Relaxed structures: Mo2Si

In Mo2Si, every Mo atom was replaced by Nb or W. Each began in the structure of Mo2Si, and the atoms and the lattice relaxed within its symmetry.

Mo2Si (I4/mcm), relaxed in LDA (GPAW):
{"group": "I4/mcm", "cell": {"a": 5.872, "c": 4.864}, "sites": [["Mo", "8h", 0.1562, 0.3438, 0.5], ["Si", "4a", 0, 0, 0.25]]}

Mo2Si (I4/mcm), relaxed in rMS-RPBEl (VASP):
{"group": "I4/mcm", "cell": {"a": 5.933, "c": 4.925}, "sites": [["Mo", "8h", 0.1581, 0.3419, 0.5], ["Si", "4a", 0, 0, 0.25]]}

Mo2Si (I4/mcm), relaxed in r2SCAN+SOC (our DFT code):
{"group": "I4/mcm", "cell": {"a": 5.933, "c": 4.918}, "sites": [["Mo", "8h", 0.1578, 0.3422, 0.5], ["Si", "4a", 0, 0, 0.25]]}

W2Si (I4/mcm), relaxed in LDA (GPAW):
{"group": "I4/mcm", "cell": {"a": 5.895, "c": 4.851}, "sites": [["Si", "4a", 0, 0, 0.25], ["W", "8h", 0.1588, 0.3412, 0.5]]}

W2Si (I4/mcm), relaxed in rMS-RPBEl (VASP):
{"group": "I4/mcm", "cell": {"a": 5.944, "c": 4.896}, "sites": [["Si", "4a", 0, 0, 0.25], ["W", "8h", 0.1595, 0.3405, 0.5]]}

W2Si (I4/mcm), relaxed in r2SCAN+SOC (our DFT code):
{"group": "I4/mcm", "cell": {"a": 5.943, "c": 4.893}, "sites": [["Si", "4a", 0, 0, 0.25], ["W", "8h", 0.1597, 0.3403, 0.5]]}

Nb2Si (I4/mcm), held on the lattice of Mo2Si, relaxed in r2SCAN (our DFT code):
{"group": "I4/mcm", "cell": {"a": 5.933, "c": 4.918}, "sites": [["Nb", "8h", 0.1612, 0.3388, 0.5], ["Si", "4a", 0, 0, 0.25]]}

Nb2Si (I4/mcm), held on the lattice of Mo2Si, relaxed in PBEsol (our DFT code):
{"group": "I4/mcm", "cell": {"a": 5.908, "c": 4.896}, "sites": [["Nb", "8h", 0.1605, 0.3395, 0.5], ["Si", "4a", 0, 0, 0.25]]}

Nb2Si (I4/mcm), held on the lattice of Mo2Si, relaxed in LDA (GPAW):
{"group": "I4/mcm", "cell": {"a": 5.872, "c": 4.864}, "sites": [["Nb", "8h", 0.1598, 0.3402, 0.5], ["Si", "4a", 0, 0, 0.25]]}

Nb2Si (I4/mcm), held on the lattice of Mo2Si, relaxed in r2SCAN+SOC (our DFT code):
{"group": "I4/mcm", "cell": {"a": 5.933, "c": 4.918}, "sites": [["Nb", "8h", 0.1613, 0.3387, 0.5], ["Si", "4a", 0, 0, 0.25]]}

Nb2Si (I4/mcm), held on the lattice of Mo2Si, relaxed in HSE06 (our DFT code):
{"group": "I4/mcm", "cell": {"a": 5.898, "c": 4.909}, "sites": [["Nb", "8h", 0.162, 0.338, 0.5], ["Si", "4a", 0, 0, 0.25]]}
